Trigonal LiAgAl2Si2 from first principles

This crystal was built from LiCuB2Si2 (P-3m1; itself made from LiBC by substitution) by replacing Cu by Ag, then replacing B by Al.

We optimised the atoms and lattice with plane-wave PBE in GPAW, keeping the symmetry.

Computing times, on virtual CPUs of a shared server
Method | k-points | One run
PBE (GPAW) | 11×11×4 | 65 s on 2 CPUs
One run is the wall time to compute the 6-atom cell from scratch, at fixed geometry with those k-points, plus any analysis of its bands, orbitals and charges, which differs between methods.

The cell's proportions changed by 41% as it relaxed. A machine-learned potential finds that this structure, once disturbed, distorts and gains at least 11 meV per atom. The density of states is a broadened average over interpolated bands, and can be 20% or more from the value at the Fermi level itself.

Property | PBE
Formation energy (eV/atom) | 0.094
Volume per atom (Å³) | 17.82
Density of states at E_F (states/eV per atom) | 0.17

It has no band gap in PBE. The machine-learned potential PET-OMAD-S has no result, as it relaxes the crystal to another structure.

In PBE it is unstable against its elements.

data_LiAgAl2Si2
_symmetry_space_group_name_H-M 'P-3m1'
_symmetry_Int_Tables_number 164
_cell_length_a 4.209
_cell_length_b 4.209
_cell_length_c 6.967
_cell_angle_alpha 90
_cell_angle_beta 90
_cell_angle_gamma 120
loop_
_atom_site_label
_atom_site_fract_x
_atom_site_fract_y
_atom_site_fract_z
Li1 0 0 0.5
Al1 0.3333 0.6667 0.2074
Si1 0.6667 0.3333 0.2813
Ag1 0 0 0